Relaxed structures: ZrTiTe4

Biaxial strain was applied to ZrTiTe4 in the (100) plane. Positive strain is tensile. The atoms and the rest of the lattice relaxed, so that the only stress is the imposed one.

ZrTiTe4 (P2/m), -1.2% biaxial strain in the (100) plane, relaxed in rVV10 (our DFT code):
{"group": "P2/m", "cell": {"a": 6.706, "b": 3.879, "c": 6.734, "beta": 90.05}, "sites": [["Te", "2m", 0.2605, 0, 0.3435], ["Te", "2n", 0.2704, 0.5, 0.8236], ["Ti", "1f", 0, 0.5, 0.5], ["Zr", "1a", 0, 0, 0]]}

ZrTiTe4 (P2/m), -1.2% biaxial strain in the (100) plane, relaxed in HSE06+D3(BJ) (our DFT code):
{"group": "P2/m", "cell": {"a": 6.361, "b": 3.737, "c": 6.453, "beta": 90.05}, "sites": [["Te", "2m", 0.2713, 0, 0.6561], ["Te", "2n", 0.2825, 0.5, 0.1773], ["Ti", "1f", 0, 0.5, 0.5], ["Zr", "1a", 0, 0, 0]]}

ZrTiTe4 (P2/m), -1.2% biaxial strain in the (100) plane, relaxed in LDA (CP2K):
{"group": "P2/m", "cell": {"a": 6.517, "b": 3.743, "c": 6.53, "beta": 90.16}, "sites": [["Te", "2m", 0.3438, 0, 0.2645], ["Te", "2n", 0.1764, 0.5, 0.7254], ["Ti", "1e", 0.5, 0.5, 0], ["Zr", "1a", 0, 0, 0]]}

ZrTiTe4 (P2/m), +1.2% biaxial strain in the (100) plane, relaxed in rVV10 (our DFT code):
{"group": "P2/m", "cell": {"a": 6.599, "b": 3.973, "c": 6.897, "beta": 90.05}, "sites": [["Te", "2m", 0.2584, 0, 0.3437], ["Te", "2n", 0.2681, 0.5, 0.8233], ["Ti", "1f", 0, 0.5, 0.5], ["Zr", "1a", 0, 0, 0]]}

ZrTiTe4 (P2/m), +1.2% biaxial strain in the (100) plane, relaxed in HSE06+D3(BJ) (our DFT code):
{"group": "P2/m", "cell": {"a": 6.295, "b": 3.828, "c": 6.61, "beta": 90.01}, "sites": [["Te", "2m", 0.2684, 0, 0.6554], ["Te", "2n", 0.2794, 0.5, 0.1776], ["Ti", "1f", 0, 0.5, 0.5], ["Zr", "1a", 0, 0, 0]]}

ZrTiTe4 (P2/m), +1.2% biaxial strain in the (100) plane, relaxed in LDA (CP2K):
{"group": "P2/m", "cell": {"a": 6.429, "b": 3.834, "c": 6.675, "beta": 90.14}, "sites": [["Te", "2m", 0.2624, 0, 0.344], ["Te", "2n", 0.2721, 0.5, 0.8231], ["Ti", "1f", 0, 0.5, 0.5], ["Zr", "1a", 0, 0, 0]]}

ZrTiTe4 (P2/m), +2.4% biaxial strain in the (100) plane, relaxed in rVV10 (our DFT code):
{"group": "P2/m", "cell": {"a": 6.55, "b": 4.02, "c": 6.979, "beta": 90.06}, "sites": [["Te", "2m", 0.2573, 0, 0.3438], ["Te", "2n", 0.2668, 0.5, 0.8232], ["Ti", "1f", 0, 0.5, 0.5], ["Zr", "1a", 0, 0, 0]]}

ZrTiTe4 (P2/m), +2.4% biaxial strain in the (100) plane, relaxed in HSE06+D3(BJ) (our DFT code):
{"group": "P2/m", "cell": {"a": 6.252, "b": 3.873, "c": 6.688, "beta": 90.04}, "sites": [["Te", "2m", 0.2673, 0, 0.6554], ["Te", "2n", 0.2782, 0.5, 0.1779], ["Ti", "1f", 0, 0.5, 0.5], ["Zr", "1a", 0, 0, 0]]}

ZrTiTe4 (P2/m), +2.4% biaxial strain in the (100) plane, relaxed in LDA (CP2K):
{"group": "P2/m", "cell": {"a": 6.382, "b": 3.879, "c": 6.754, "beta": 90.14}, "sites": [["Te", "2m", 0.2612, 0, 0.3441], ["Te", "2n", 0.2708, 0.5, 0.823], ["Ti", "1f", 0, 0.5, 0.5], ["Zr", "1a", 0, 0, 0]]}

ZrTiTe4 (P2/m), +2.4% biaxial strain in the (100) plane, other dimensions held, relaxed in rVV10 (our DFT code):
{"group": "P2/m", "cell": {"a": 6.65, "b": 4.02, "c": 6.979, "beta": 90.05}, "sites": [["Te", "2m", 0.2545, 0, 0.3437], ["Te", "2n", 0.2637, 0.5, 0.8233], ["Ti", "1f", 0, 0.5, 0.5], ["Zr", "1a", 0, 0, 0]]}

ZrTiTe4 (P2/m), +2.4% biaxial strain in the (100) plane, other dimensions held, relaxed in HSE06+D3(BJ) (our DFT code):
{"group": "P2/m", "cell": {"a": 6.329, "b": 3.873, "c": 6.688, "beta": 90.0}, "sites": [["Te", "2m", 0.2652, 0, 0.3448], ["Te", "2n", 0.2757, 0.5, 0.8222], ["Ti", "1f", 0, 0.5, 0.5], ["Zr", "1a", 0, 0, 0]]}

ZrTiTe4 (P2/m), +2.4% biaxial strain in the (100) plane, other dimensions held, relaxed in LDA (CP2K):
{"group": "P2/m", "cell": {"a": 6.478, "b": 3.879, "c": 6.754, "beta": 90.15}, "sites": [["Te", "2m", 0.2583, 0, 0.3441], ["Te", "2n", 0.2677, 0.5, 0.8231], ["Ti", "1f", 0, 0.5, 0.5], ["Zr", "1a", 0, 0, 0]]}
